Relaxed structures: Ba2ZrTiO6

In Ba2ZrTiO6, a fraction x of the Ba atoms was replaced by Sr. Every composition used one cell of 10 atoms with 2 of these sites, and the atoms and the lattice relaxed.

Ba2ZrTiO6 (P4/mmm), unstable to distortion according to a learned potential, relaxed in PBEsol:
{"group": "P4/mmm", "cell": {"a": 5.747, "c": 4.1}, "sites": [["Ba", "2e", 0, 0.5, 0.5], ["O", "1b", 0, 0, 0.5], ["O", "1d", 0.5, 0.5, 0.5], ["O", "4j", 0.242, 0.242, 0], ["Ti", "1a", 0, 0, 0], ["Zr", "1c", 0.5, 0.5, 0]]}
